Relaxed structures: La2AsTe

One point defect at a time was put into La2AsTe: Te-on-As antisite; As-on-Te antisite; Te interstitial. The perfect cell has 32 atoms. Its lattice was held, and the atoms relaxed.

A neutral Te-on-As antisite in La2AsTe (P4/mmm), 32-atom cell, relaxed in r2SCAN:
{"group": "I4/mmm", "cell": {"a": 12.701, "c": 12.68}, "sites": [["As", "2a", 0, 0, 0], ["As", "4c", 0, 0.5, 0], ["As", "8h", 0.2495, 0.2495, 0.5], ["La", "4d", 0, 0.5, 0.25], ["La", "4e", 0, 0, 0.2371], ["La", "8f", 0.25, 0.25, 0.25], ["La", "8i", 0, 0.2498, 0], ["La", "8j", 0, 0.2614, 0.5], ["Te", "2b", 0, 0, 0.5], ["Te", "16n", 0, 0.2496, 0.2502]]}

A neutral Te-on-As antisite in La2AsTe (P4/mmm), 32-atom cell, relaxed in PBEsol:
{"group": "I4/mmm", "cell": {"a": 12.514, "c": 12.492}, "sites": [["As", "2a", 0, 0, 0], ["As", "4c", 0, 0.5, 0], ["As", "8h", 0.2495, 0.2495, 0.5], ["La", "4d", 0, 0.5, 0.25], ["La", "4e", 0, 0, 0.2383], ["La", "8f", 0.25, 0.25, 0.25], ["La", "8i", 0, 0.2498, 0], ["La", "8j", 0, 0.2604, 0.5], ["Te", "2b", 0, 0, 0.5], ["Te", "16n", 0, 0.2496, 0.2502]]}

A neutral As-on-Te antisite in La2AsTe (P4/mmm), 32-atom cell, relaxed in r2SCAN:
{"group": "I4/mmm", "cell": {"a": 12.701, "c": 12.68}, "sites": [["As", "2a", 0, 0, 0], ["As", "16n", 0, 0.2502, 0.2504], ["La", "4d", 0, 0.5, 0.25], ["La", "4e", 0, 0, 0.2413], ["La", "8f", 0.25, 0.25, 0.25], ["La", "8i", 0, 0.24, 0], ["La", "8j", 0, 0.2498, 0.5], ["Te", "2b", 0, 0, 0.5], ["Te", "4c", 0, 0.5, 0], ["Te", "8h", 0.2499, 0.2499, 0]]}

A neutral As-on-Te antisite in La2AsTe (P4/mmm), 32-atom cell, relaxed in PBEsol:
{"group": "I4/mmm", "cell": {"a": 12.514, "c": 12.492}, "sites": [["As", "2a", 0, 0, 0], ["As", "16n", 0, 0.2502, 0.2504], ["La", "4d", 0, 0.5, 0.25], ["La", "4e", 0, 0, 0.2419], ["La", "8f", 0.25, 0.25, 0.25], ["La", "8i", 0, 0.2408, 0], ["La", "8j", 0, 0.2499, 0.5], ["Te", "2b", 0, 0, 0.5], ["Te", "4c", 0, 0.5, 0], ["Te", "8h", 0.25, 0.25, 0]]}

A neutral Te interstitial in La2AsTe (P4/mmm), 32-atom cell, relaxed in r2SCAN:
33
Lattice="8.9811 0 6.3398 0 8.9811 6.3398 -8.9811 0 6.3398" pbc="T T T"
La -2.376 2.052 3.223
La 2.376 2.052 3.223
Te 0 4.139 3.423
Te -2.212 6.645 6.347
Te 2.212 6.645 6.347
Te -2.251 2.128 6.404
Te 2.251 2.128 6.404
Te -6.778 2.251 6.416
Te 6.778 2.251 6.416
La -4.447 4.385 6.388
La 4.447 4.385 6.388
La 0 8.936 6.374
La 0 4.38 6.6
As -4.464 4.372 9.534
As 4.464 4.372 9.534
La -6.543 6.692 9.521
La -2.226 6.662 9.51
La 2.226 6.662 9.51
La 6.543 6.692 9.521
As -4.489 8.92 9.521
As 0 8.869 9.489
As 4.489 8.92 9.521
La -2.229 2.183 9.585
La 2.229 2.183 9.585
As 0 4.463 9.594
As 0 0.191 9.745
Te -2.479 6.679 12.574
Te 2.479 6.679 12.574
La 0 8.891 12.594
La 0 4.577 12.68
La -4.565 8.943 12.709
La 4.565 8.943 12.709
As 0 6.861 14.501

A neutral Te interstitial in La2AsTe (P4/mmm), 32-atom cell, relaxed in PBEsol:
33
Lattice="8.8487 0 6.2458 0 8.8487 6.2458 -8.8487 0 6.2458" pbc="T T T"
La -2.328 2.039 3.16
La 2.328 2.039 3.16
Te 0 4.126 3.354
Te -2.226 2.105 6.294
Te 2.226 2.105 6.294
Te -6.703 2.214 6.303
Te 6.703 2.214 6.303
La -4.404 4.317 6.299
La 4.404 4.317 6.299
Te -2.186 6.536 6.261
Te 2.186 6.536 6.261
La 0 8.787 6.277
La 0 4.306 6.497
As 0 8.753 9.331
La -2.206 2.144 9.43
La 2.206 2.144 9.43
As -4.373 4.294 9.405
As 4.373 4.294 9.405
La -6.383 6.561 9.4
La -2.183 6.561 9.376
La 2.183 6.561 9.376
La 6.383 6.561 9.4
As -4.408 8.79 9.384
As 4.408 8.79 9.384
As 0 0.106 9.529
As 0 4.371 9.469
Te -2.418 6.599 12.412
Te 2.418 6.599 12.412
La 0 8.785 12.363
La 0 4.525 12.507
La -4.506 8.817 12.521
La 4.506 8.817 12.521
As 0 6.841 14.371
